Relaxed structures: NbMo2

In NbMo2, every Nb atom was replaced by Ti, Ta or W. Each began in the structure of NbMo2, and the atoms and the lattice relaxed within its symmetry.

NbMo2 (Cmme), relaxed in PBEsol (our DFT code):
{"group": "Cmme", "cell": {"a": 3.166, "b": 4.507, "c": 13.445}, "sites": [["Mo", "4g", 0, 0.25, 0.419], ["Mo", "4g", 0, 0.25, 0.742], ["Nb", "4g", 0, 0.25, 0.0897]]}

NbMo2 (Cmme), relaxed in LDA (VASP):
{"group": "Cmme", "cell": {"a": 3.154, "b": 4.491, "c": 13.391}, "sites": [["Mo", "4g", 0, 0.25, 0.4192], ["Mo", "4g", 0, 0.25, 0.7413], ["Nb", "4g", 0, 0.25, 0.09]]}

NbMo2 (Cmme), relaxed in r2SCAN+SOC (our DFT code):
{"group": "Cmme", "cell": {"a": 3.188, "b": 4.541, "c": 13.561}, "sites": [["Mo", "4g", 0, 0.25, 0.4192], ["Mo", "4g", 0, 0.25, 0.7414], ["Nb", "4g", 0, 0.25, 0.0902]]}

TiMo2 (Cmme), relaxed in PBEsol (our DFT code):
{"group": "Cmme", "cell": {"a": 3.119, "b": 4.506, "c": 13.317}, "sites": [["Mo", "4g", 0, 0.25, 0.4178], ["Mo", "4g", 0, 0.25, 0.7457], ["Ti", "4g", 0, 0.25, 0.0912]]}

TiMo2 (Cmme), relaxed in LDA (VASP):
{"group": "Cmme", "cell": {"a": 3.098, "b": 4.475, "c": 13.208}, "sites": [["Mo", "4g", 0, 0.25, 0.4174], ["Mo", "4g", 0, 0.25, 0.7468], ["Ti", "4g", 0, 0.25, 0.0902]]}

TiMo2 (Cmme), relaxed in r2SCAN+SOC (our DFT code):
{"group": "Cmme", "cell": {"a": 3.15, "b": 4.544, "c": 13.411}, "sites": [["Mo", "4g", 0, 0.25, 0.4181], ["Mo", "4g", 0, 0.25, 0.7451], ["Ti", "4g", 0, 0.25, 0.0916]]}

TaMo2 (Cmme), relaxed in r2SCAN (our DFT code):
{"group": "Cmme", "cell": {"a": 3.187, "b": 4.594, "c": 13.415}, "sites": [["Mo", "4g", 0, 0.25, 0.4189], ["Mo", "4g", 0, 0.25, 0.7425], ["Ta", "4g", 0, 0.25, 0.0894]]}

TaMo2 (Cmme), relaxed in PBEsol (our DFT code):
{"group": "Cmme", "cell": {"a": 3.167, "b": 4.555, "c": 13.342}, "sites": [["Mo", "4g", 0, 0.25, 0.4189], ["Mo", "4g", 0, 0.25, 0.7425], ["Ta", "4g", 0, 0.25, 0.0894]]}

TaMo2 (Cmme), relaxed in LDA (VASP):
{"group": "Cmme", "cell": {"a": 3.15, "b": 4.524, "c": 13.281}, "sites": [["Mo", "4g", 0, 0.25, 0.4189], ["Mo", "4g", 0, 0.25, 0.7425], ["Ta", "4g", 0, 0.25, 0.0893]]}

TaMo2 (Cmme), relaxed in r2SCAN+SOC (our DFT code):
{"group": "Cmme", "cell": {"a": 3.187, "b": 4.594, "c": 13.412}, "sites": [["Mo", "4g", 0, 0.25, 0.4189], ["Mo", "4g", 0, 0.25, 0.7427], ["Ta", "4g", 0, 0.25, 0.0893]]}

WMo2 (Cmme), relaxed in r2SCAN (our DFT code):
{"group": "Cmme", "cell": {"a": 3.158, "b": 4.474, "c": 13.357}, "sites": [["Mo", "4g", 0, 0.25, 0.4169], ["Mo", "4g", 0, 0.25, 0.7493], ["W", "4g", 0, 0.25, 0.0838]]}

WMo2 (Cmme), relaxed in PBEsol (our DFT code):
{"group": "Cmme", "cell": {"a": 3.139, "b": 4.446, "c": 13.282}, "sites": [["Mo", "4g", 0, 0.25, 0.417], ["Mo", "4g", 0, 0.25, 0.7489], ["W", "4g", 0, 0.25, 0.0841]]}

WMo2 (Cmme), relaxed in LDA (VASP):
{"group": "Cmme", "cell": {"a": 3.123, "b": 4.418, "c": 13.22}, "sites": [["Mo", "4g", 0, 0.25, 0.417], ["Mo", "4g", 0, 0.25, 0.7491], ["W", "4g", 0, 0.25, 0.0839]]}

WMo2 (Cmme), relaxed in r2SCAN+SOC (our DFT code):
{"group": "Cmme", "cell": {"a": 3.158, "b": 4.474, "c": 13.368}, "sites": [["Mo", "4g", 0, 0.25, 0.417], ["Mo", "4g", 0, 0.25, 0.7492], ["W", "4g", 0, 0.25, 0.0838]]}

WMo2 (Cmme), held on the lattice of NbMo2, relaxed in r2SCAN (our DFT code):
{"group": "Cmme", "cell": {"a": 3.188, "b": 4.541, "c": 13.558}, "sites": [["Mo", "4g", 0, 0.25, 0.4168], ["Mo", "4g", 0, 0.25, 0.7497], ["W", "4g", 0, 0.25, 0.0836]]}

WMo2 (Cmme), held on the lattice of NbMo2, relaxed in PBEsol (our DFT code):
{"group": "Cmme", "cell": {"a": 3.166, "b": 4.508, "c": 13.445}, "sites": [["Mo", "4g", 0, 0.25, 0.417], ["Mo", "4g", 0, 0.25, 0.7492], ["W", "4g", 0, 0.25, 0.0839]]}

WMo2 (Cmme), held on the lattice of NbMo2, relaxed in LDA (VASP):
{"group": "Cmme", "cell": {"a": 3.154, "b": 4.491, "c": 13.391}, "sites": [["Mo", "4g", 0, 0.25, 0.4169], ["Mo", "4g", 0, 0.25, 0.7494], ["W", "4g", 0, 0.25, 0.0837]]}

WMo2 (Cmme), held on the lattice of NbMo2, relaxed in r2SCAN+SOC (our DFT code):
{"group": "Cmme", "cell": {"a": 3.188, "b": 4.541, "c": 13.561}, "sites": [["Mo", "4g", 0, 0.25, 0.4169], ["Mo", "4g", 0, 0.25, 0.7496], ["W", "4g", 0, 0.25, 0.0836]]}
